Computed properties of Rh3Sb (I4/mmm)

This crystal was modelled from Ni3Sb (I4/mmm) by replacing Ni by Rh.

Our DFT code relaxed the cell in r2SCAN, with our DFT code's soft PAW datasets, plane waves to 500 eV, Gaussian smearing of 0.1 eV. A copy was also relaxed with the hybrid HSE06 (our DFT code).

Computing times, on virtual CPUs of a shared AMD EPYC server
Method | k-points | One run
r2SCAN (our DFT code) | 14×14×14 | 46 s on 1 CPU
r2SCAN+rVV10 (our DFT code) | 14×14×14 | 34 s on 1 CPU
MS-PBEl (VASP) | 14×14×14 | not given
HSE06 (our DFT code) | 11×11×11 | 34 s on 8 CPUs
PBEsol+DMFT (w2dynamics) | 16×16×16 | not given
One run is the wall time to compute the 4-atom cell from scratch, at fixed geometry with those k-points, plus any analysis of its bands, orbitals and charges, which differs between methods. DMFT's k-points and times are for primitive cells, which can have fewer atoms, and one run covers its bands and all the iterations of its loop.

The plasma energy is the unscreened one, from the bands' slopes on the Fermi surface, which was sampled on a fine grid of its own, and not on the k-mesh. It is not the plasmon's energy, which is shifted by transitions between bands. Among metals that have been measured, Drude fits to optical data mostly come within 10% of such values for simple and noble metals. They are up to about 40% lower for transition metals and their compounds, and lower still for strongly correlated ones. The mean over directions is a root mean square. The product ρλ of resistivity and mean free path follows from the Fermi surface alone, which was sampled on a fine grid of its own, and not on the k-mesh. It assumes one mean free path λ for all electrons, and gives neither ρ nor λ by itself. The smaller it is, the less resistivity a thin film's or wire's surfaces add. As a guide to real films it is rough: among metals that have been measured, fits to resistivity against thickness match it for some, and are larger for most, at times tenfold. The mean over directions is a harmonic one. HSE06 tends to make a metal's bands too wide and its moments too large, so a GGA is often nearer to measurement.

data_Rh3Sb
_symmetry_space_group_name_H-M 'I4/mmm'
_symmetry_Int_Tables_number 139
_cell_length_a 4.002
_cell_length_b 4.002
_cell_length_c 7.564
_cell_angle_alpha 90
_cell_angle_beta 90
_cell_angle_gamma 90
loop_
_atom_site_label
_atom_site_fract_x
_atom_site_fract_y
_atom_site_fract_z
Rh1 0 0 0
Rh2 0 0.5 0.25
Sb1 0 0 0.5

At 0 K, PBEsol in our DFT code finds an imaginary vibration in a supercell of 500 atoms, which may only come from too few k-points, though PBEsol in the program VASP finds no imaginary vibration at the zone centre.

Property | Method and value
Formation energy (eV/atom) | r2SCAN gives −0.205, HSE06 gives −0.376
Volume per atom (Å³) | r2SCAN gives 15.14, HSE06 gives 14.90
Drude plasma energy (mean over directions), in eV | r2SCAN gives 4.70
Resistivity times mean free path, ρλ (mean over directions), in 10⁻¹⁶ Ω m² | r2SCAN gives 8.43

It has no band gap in r2SCAN, and the states at the Fermi level are mainly Rh d. It has none in HSE06 either. Dynamical mean-field theory (PBEsol+DMFT in w2dynamics; U = 4.5 eV and J = 0.67 eV on Rh d; a static U of 2 eV on Sb p) describes the paramagnet at 600 K. Such results depend on U and J, and some true Mott insulators stay metals. The paramagnet is a Fermi liquid. It has a mass enhancement of 1.3 and no large unscreened d moment.